Relaxed structures: MgGeN2

In MgGeN2, every Ge atom was replaced by Si or Sn. Each began in the structure of MgGeN2, and the atoms and the lattice relaxed within its symmetry.

MgGeN2 (P3m1), relaxed in r2SCAN (VASP):
{"group": "P3m1", "cell": {"a": 3.209, "c": 5.352}, "sites": [["Ge", "1c", "2/3", "1/3", 0.0272], ["Mg", "1a", 0, 0, 0.4881], ["N", "1a", 0, 0, 0.8892], ["N", "1c", "2/3", "1/3", 0.3555]]}

MgGeN2 (P3m1), relaxed in LDA (Quantum ESPRESSO):
{"group": "P3m1", "cell": {"a": 3.179, "c": 5.322}, "sites": [["Ge", "1c", "2/3", "1/3", 0.0265], ["Mg", "1a", 0, 0, 0.4895], ["N", "1a", 0, 0, 0.8889], ["N", "1c", "2/3", "1/3", 0.3551]]}

MgGeN2 (P3m1), relaxed in rMS-RPBEl (VASP):
{"group": "P3m1", "cell": {"a": 3.235, "c": 5.415}, "sites": [["Ge", "1c", "2/3", "1/3", 0.0289], ["Mg", "1a", 0, 0, 0.487], ["N", "1a", 0, 0, 0.8892], ["N", "1c", "2/3", "1/3", 0.3548]]}

MgSiN2 (P3m1), relaxed in r2SCAN (VASP):
{"group": "P3m1", "cell": {"a": 3.082, "c": 5.251}, "sites": [["Mg", "1a", 0, 0, 0.4901], ["N", "1a", 0, 0, 0.9016], ["N", "1c", "2/3", "1/3", 0.3396], ["Si", "1c", "2/3", "1/3", 0.0287]]}

MgSiN2 (P3m1), relaxed in LDA (Quantum ESPRESSO):
{"group": "P3m1", "cell": {"a": 3.059, "c": 5.223}, "sites": [["Mg", "1a", 0, 0, 0.4914], ["N", "1a", 0, 0, 0.9012], ["N", "1c", "2/3", "1/3", 0.3398], ["Si", "1c", "2/3", "1/3", 0.0276]]}

MgSiN2 (P3m1), relaxed in rMS-RPBEl (VASP):
{"group": "P3m1", "cell": {"a": 3.108, "c": 5.311}, "sites": [["Mg", "1a", 0, 0, 0.4891], ["N", "1a", 0, 0, 0.9018], ["N", "1c", "2/3", "1/3", 0.3393], ["Si", "1c", "2/3", "1/3", 0.0298]]}

MgSnN2 (P3m1), relaxed in r2SCAN (VASP):
{"group": "P3m1", "cell": {"a": 3.422, "c": 5.531}, "sites": [["Mg", "1a", 0, 0, 0.4867], ["N", "1a", 0, 0, 0.8738], ["N", "1c", "2/3", "1/3", 0.3801], ["Sn", "1c", "2/3", "1/3", 0.0194]]}

MgSnN2 (P3m1), relaxed in LDA (Quantum ESPRESSO):
{"group": "P3m1", "cell": {"a": 3.39, "c": 5.488}, "sites": [["Mg", "1a", 0, 0, 0.4875], ["N", "1a", 0, 0, 0.8731], ["N", "1c", "2/3", "1/3", 0.3803], ["Sn", "1c", "2/3", "1/3", 0.0191]]}

MgSnN2 (P3m1), relaxed in rMS-RPBEl (VASP):
{"group": "P3m1", "cell": {"a": 3.451, "c": 5.607}, "sites": [["Mg", "1a", 0, 0, 0.4852], ["N", "1a", 0, 0, 0.8732], ["N", "1c", "2/3", "1/3", 0.3804], ["Sn", "1c", "2/3", "1/3", 0.0213]]}

MgSiN2 (P3m1), held on the lattice of MgGeN2, relaxed in r2SCAN (VASP):
{"group": "P3m1", "cell": {"a": 3.209, "c": 5.352}, "sites": [["Mg", "1a", 0, 0, 0.4822], ["N", "1a", 0, 0, 0.9063], ["N", "1c", "2/3", "1/3", 0.3402], ["Si", "1c", "2/3", "1/3", 0.0313]]}

MgSiN2 (P3m1), held on the lattice of MgGeN2, relaxed in LDA (Quantum ESPRESSO):
{"group": "P3m1", "cell": {"a": 3.179, "c": 5.322}, "sites": [["Mg", "1a", 0, 0, 0.484], ["N", "1a", 0, 0, 0.9061], ["N", "1c", "2/3", "1/3", 0.34], ["Si", "1c", "2/3", "1/3", 0.0299]]}

MgSiN2 (P3m1), held on the lattice of MgGeN2, relaxed in rMS-RPBEl (VASP):
{"group": "P3m1", "cell": {"a": 3.235, "c": 5.415}, "sites": [["Mg", "1a", 0, 0, 0.4807], ["N", "1a", 0, 0, 0.9069], ["N", "1c", "2/3", "1/3", 0.3398], ["Si", "1c", "2/3", "1/3", 0.0325]]}
